Computed properties of LuCuCd (P63/mmc)

LuCuCd was derived from LuCuPb (P63mc) by replacing Pb by Cd.

The geometry is from r2SCAN (our DFT code, 500 eV cutoff) under symmetry constraints. Values from the hybrid HSE06 (our DFT code) and PBEsol (our DFT code) follow a separate relaxation.

Computing times, on virtual CPUs of a shared AMD EPYC server
Method | k-points | One run
r2SCAN (our DFT code) | 9×9×5 | 39 s on 1 CPU
r2SCAN (VASP) | 9×9×5 | not given
PBEsol (our DFT code) | 9×9×5 | 30 s on 1 CPU
r2SCAN+SOC (our DFT code) | 9×9×5 | 72 s on 1 CPU
MS0 (VASP) | 9×9×5 | not given
HISS (our DFT code) | 7×7×4 | 62 s on 4 CPUs
HSE06 (our DFT code) | 7×7×4 | 56 s on 4 CPUs
One run is the wall time to compute the 6-atom cell from scratch, at fixed geometry with those k-points, plus any analysis of its bands, orbitals and charges, which differs between methods.

A machine-learned potential finds that this structure, once disturbed, distorts and gains at least 66 meV per atom. HSE06 tends to make a metal's bands too wide and its moments too large, so a GGA is often nearer to measurement. The density of states is a broadened average over interpolated bands, and can be 20% or more from the value at the Fermi level itself.

The crystal is hexagonal (P63/mmc). Its primitive cell in POSCAR format:
LuCuCd
1.0
4.5599 0 0
-2.2799 3.949 0
0 0 6.6163
Cu Lu Cd
2 2 2
Direct
0.3333 0.6667 0.2271
0.6667 0.3333 0.7271
0 0 0.9771
0 0 0.4771
0.3333 0.6667 0.7271
0.6667 0.3333 0.2271

Formation energy (eV/atom): r2SCAN gives −0.212, HSE06 gives −0.217, PBEsol gives −0.196
Volume per atom (Å³): r2SCAN gives 19.86, HSE06 gives 20.55, PBEsol gives 19.08
Bulk modulus (GPa): HSE06 gives 68, PBEsol gives 79
Density of states at E_F (states/eV per atom): r2SCAN gives 0.59, HSE06 gives 0.49, PBEsol gives 0.60
Shear modulus (GPa): HSE06 gives 20, PBEsol gives 27
Debye temperature from elasticity (K): HSE06 gives 179, PBEsol gives 205

It has no band gap in r2SCAN. It has none in HISS or HSE06 either.

At 0 K, r2SCAN finds no imaginary vibration at the zone centre, though local-orbital optB88-vdW in the program CP2K finds it unstable, with imaginary vibration at the zone centre (down to 91i cm⁻¹).